Crystal record: Sc3YIn2Ga3N9 (P31m)

This crystal was modelled from ScInAlN3 (P3m1; itself made from ScN by substitution) by replacing 33.3% of the In by Y in an ordered pattern, then replacing Al by Ga.

Structure relaxed by PBEsol in the program VASP. Also run on that structure: r2SCAN (VASP). Relaxed separately: the machine-learned potential SevenNet-0.

Computing times, on virtual CPUs of a shared server
Method | k-points | One run
PBEsol (VASP) | 5×5×3 | 5.4 min on 1 CPU
r2SCAN (VASP) | 5×5×3 | 3.4 min on 4 CPUs
SevenNet-0 | n/a | under 1 s on 1 CPU
One run is the wall time to compute the 18-atom cell from scratch, at fixed geometry with those k-points, plus any analysis of its bands, orbitals and charges, which differs between methods.

In PBEsol, the valence edge lies off the points of symmetry and was only roughly located, which at times puts the hole mass 10% or more off.

The crystal is trigonal (P31m). Its primitive cell in extended XYZ format, in Å:
18
Lattice="4.7672 -2.7523 0 0 -5.5047 0 0 0 -7.7081" pbc="T T T"
N 0 -3.691 -1.396
N 1.571 -0.907 -1.396
N 3.196 -3.659 -1.396
N 0 0 -3.953
N 1.589 -2.752 -3.893
N 3.178 -5.505 -3.893
N 1.656 -4.548 -6.254
N 3.111 -1.796 -6.254
N 0 -1.913 -6.254
Ga 0 -3.623 -5.084
Ga 1.63 -0.941 -5.084
Ga 3.137 -3.693 -5.084
Sc 1.583 -4.591 -2.653
Sc 3.184 -1.838 -2.653
Sc 0 -1.828 -2.653
Y 0 0 -7.588
In 1.589 -2.752 -0.016
In 3.178 -5.505 -0.016

At 0 K, SevenNet-0 finds a vibration that is very soft or unstable.

Property | Method and value
Band gap (eV) | PBEsol gives 1.79, r2SCAN gives 2.29
Formation energy (eV/atom) | PBEsol gives −0.895, SevenNet-0 gives −0.778
Volume per atom (Å³) | PBEsol gives 11.24, SevenNet-0 gives 11.70
Harmonic-mean electron mass (m_e) | PBEsol gives 0.563
Harmonic-mean hole mass (m_e) | PBEsol gives 0.85

In PBEsol the gap is indirect; the valence edge is mainly N p; the conduction edge is mainly Sc d.